Relaxed structures: Ta2O5

Films of Ta2O5 with (110) faces were cut to different thicknesses. Each has the bulk's composition, and bare surfaces. The in-plane lattice was held at the bulk's, and all atoms relaxed.

The (110) surface of Ta2O5 (Cmmm), 3.7 Å film, relaxed in LDA (VASP):
7
Lattice="3.8485 0 0 0 6.7508 0 0 0 15.306" pbc="T T F"
O 0 1.029 6.49
O 1.924 5.773 6.833
Ta 0 5.828 7.283
O 0 3.916 7.653
Ta 0 2.004 8.023
O 1.924 2.059 8.473
O 0 0.053 8.816

The (110) surface of Ta2O5 (Cmmm), 7.3 Å film, relaxed in LDA (VASP):
14
Lattice="3.8485 0 0 0 6.7508 0 0 0 18.9713" pbc="T T F"
O 0 0.978 6.535
O 1.924 5.77 6.827
Ta 0 5.909 7.218
O 0 3.942 7.424
Ta 0 2.179 8.007
O 1.924 2.057 8.227
O 0 6.616 8.909
O 0 2.298 10.062
O 1.924 0.107 10.744
Ta 0 6.736 10.964
O 0 4.972 11.548
Ta 0 3.005 11.753
O 1.924 3.144 12.144
O 0 1.186 12.436

The (110) surface of Ta2O5 (Cmmm), 11.0 Å film, relaxed in LDA (VASP):
21
Lattice="3.8485 0 0 0 6.7508 0 0 0 22.6367" pbc="T T F"
O 0 1.003 6.56
O 1.924 5.756 6.733
Ta 0 5.899 7.158
O 0 3.954 7.513
Ta 0 2.169 8.065
O 1.924 2.052 8.26
O 0 6.577 8.861
O 0 2.118 10.125
O 1.924 0.12 10.759
Ta 0 0.09 10.869
O 0 4.998 11.318
Ta 0 3.156 11.768
O 1.924 3.125 11.878
O 0 1.127 12.512
O 0 3.418 13.776
O 1.924 1.193 14.377
Ta 0 1.076 14.572
O 0 6.042 15.124
Ta 0 4.097 15.479
O 1.924 4.24 15.904
O 0 2.242 16.076
